Relaxed structures: AgSbS2

In AgSbS2, every Sb atom was replaced by P or Bi. Each began in the structure of AgSbS2, and the atoms and the lattice relaxed within its symmetry.

AgSbS2 (P4mm), relaxed in GAM (VASP):
{"group": "P4mm", "cell": {"a": 3.981, "c": 6.211}, "sites": [["Ag", "1b", 0.5, 0.5, 0.7039], ["S", "1a", 0, 0, 0.8233], ["S", "1b", 0.5, 0.5, 0.2742], ["Sb", "1a", 0, 0, 0.1986]]}

AgSbS2 (P4mm), relaxed in PBEsol+D3 (GPAW):
{"group": "P4mm", "cell": {"a": 3.802, "c": 5.706}, "sites": [["Ag", "1b", 0.5, 0.5, 0.7121], ["S", "1a", 0, 0, 0.798], ["S", "1b", 0.5, 0.5, 0.2715], ["Sb", "1a", 0, 0, 0.2184]]}

AgSbS2 (P4mm), relaxed in MS2 (GPAW):
{"group": "P4mm", "cell": {"a": 3.864, "c": 5.83}, "sites": [["Ag", "1b", 0.5, 0.5, 0.7111], ["S", "1a", 0, 0, 0.8053], ["S", "1b", 0.5, 0.5, 0.2686], ["Sb", "1a", 0, 0, 0.2149]]}

AgSbS2 (P4mm), relaxed in HSEsol (VASP):
{"group": "P4mm", "cell": {"a": 3.84, "c": 5.77}, "sites": [["Ag", "1b", 0.5, 0.5, 0.7089], ["S", "1a", 0, 0, 0.8067], ["S", "1b", 0.5, 0.5, 0.2674], ["Sb", "1a", 0, 0, 0.2169]]}

AgSbS2 (P4mm), relaxed in PBEsol+D3(BJ) (SIESTA):
{"group": "P4mm", "cell": {"a": 3.848, "c": 5.447}, "sites": [["Ag", "1b", 0.5, 0.5, 0.7243], ["S", "1a", 0, 0, 0.7849], ["S", "1b", 0.5, 0.5, 0.2535], ["Sb", "1a", 0, 0, 0.2373]]}

AgPS2 (P4mm), unstable to distortion according to a learned potential, relaxed in PBEsol (VASP):
{"group": "P4mm", "cell": {"a": 3.516, "c": 5.781}, "sites": [["Ag", "1b", 0.5, 0.5, 0.6924], ["P", "1a", 0, 0, 0.1989], ["S", "1a", 0, 0, 0.8416], ["S", "1b", 0.5, 0.5, 0.267]]}

AgPS2 (P4mm), unstable to distortion according to a learned potential, relaxed in GAM (VASP):
{"group": "P4mm", "cell": {"a": 3.641, "c": 6.155}, "sites": [["Ag", "1b", 0.5, 0.5, 0.6823], ["P", "1a", 0, 0, 0.1874], ["S", "1a", 0, 0, 0.8636], ["S", "1b", 0.5, 0.5, 0.2667]]}

AgPS2 (P4mm), unstable to distortion according to a learned potential, relaxed in PBEsol+D3 (GPAW):
{"group": "P4mm", "cell": {"a": 3.496, "c": 5.738}, "sites": [["Ag", "1b", 0.5, 0.5, 0.6919], ["P", "1a", 0, 0, 0.2009], ["S", "1a", 0, 0, 0.8398], ["S", "1b", 0.5, 0.5, 0.2675]]}

AgPS2 (P4mm), unstable to distortion according to a learned potential, relaxed in MS2 (GPAW):
{"group": "P4mm", "cell": {"a": 3.583, "c": 5.821}, "sites": [["Ag", "1b", 0.5, 0.5, 0.6932], ["P", "1a", 0, 0, 0.1976], ["S", "1a", 0, 0, 0.8453], ["S", "1b", 0.5, 0.5, 0.2639]]}

AgPS2 (P4mm), unstable to distortion according to a learned potential, relaxed in HSEsol (VASP):
{"group": "P4mm", "cell": {"a": 3.508, "c": 5.824}, "sites": [["Ag", "1b", 0.5, 0.5, 0.6894], ["P", "1a", 0, 0, 0.197], ["S", "1a", 0, 0, 0.8481], ["S", "1b", 0.5, 0.5, 0.2655]]}

AgPS2 (P4mm), unstable to distortion according to a learned potential, relaxed in PBEsol+D3(BJ) (SIESTA):
{"group": "P4mm", "cell": {"a": 3.501, "c": 5.68}, "sites": [["Ag", "1b", 0.5, 0.5, 0.6951], ["P", "1a", 0, 0, 0.2046], ["S", "1a", 0, 0, 0.8365], ["S", "1b", 0.5, 0.5, 0.2638]]}

AgBiS2 (P4mm), unstable to distortion according to a learned potential, relaxed in r2SCAN (VASP):
{"group": "P4mm", "cell": {"a": 3.965, "c": 5.938}, "sites": [["Ag", "1b", 0.5, 0.5, 0.715], ["Bi", "1a", 0, 0, 0.2131], ["S", "1a", 0, 0, 0.7942], ["S", "1b", 0.5, 0.5, 0.2777]]}

AgBiS2 (P4mm), unstable to distortion according to a learned potential, relaxed in PBEsol (VASP):
{"group": "P4mm", "cell": {"a": 3.932, "c": 5.716}, "sites": [["Ag", "1b", 0.5, 0.5, 0.7176], ["Bi", "1a", 0, 0, 0.2246], ["S", "1a", 0, 0, 0.7855], ["S", "1b", 0.5, 0.5, 0.2723]]}

AgBiS2 (P4mm), unstable to distortion according to a learned potential, relaxed in GAM (VASP):
{"group": "P4mm", "cell": {"a": 4.06, "c": 6.314}, "sites": [["Ag", "1b", 0.5, 0.5, 0.7098], ["Bi", "1a", 0, 0, 0.1987], ["S", "1a", 0, 0, 0.8086], ["S", "1b", 0.5, 0.5, 0.2829]]}

AgBiS2 (P4mm), unstable to distortion according to a learned potential, relaxed in PBEsol+D3 (GPAW):
{"group": "P4mm", "cell": {"a": 3.904, "c": 5.667}, "sites": [["Ag", "1b", 0.5, 0.5, 0.718], ["Bi", "1a", 0, 0, 0.2273], ["S", "1a", 0, 0, 0.7844], ["S", "1b", 0.5, 0.5, 0.2703]]}

AgBiS2 (P4mm), unstable to distortion according to a learned potential, relaxed in HSEsol (VASP):
{"group": "P4mm", "cell": {"a": 3.922, "c": 5.821}, "sites": [["Ag", "1b", 0.5, 0.5, 0.7147], ["Bi", "1a", 0, 0, 0.2172], ["S", "1a", 0, 0, 0.7936], ["S", "1b", 0.5, 0.5, 0.2744]]}

AgBiS2 (P4mm), unstable to distortion according to a learned potential, relaxed in PBEsol+D3(BJ) (SIESTA) (doubtful: it relaxed to a cell whose proportions differ from the given one's by over 8%):
{"group": "P4mm", "cell": {"a": 3.943, "c": 5.445}, "sites": [["Ag", "1b", 0.5, 0.5, 0.7316], ["Bi", "1a", 0, 0, 0.2505], ["S", "1a", 0, 0, 0.7704], ["S", "1b", 0.5, 0.5, 0.2475]]}
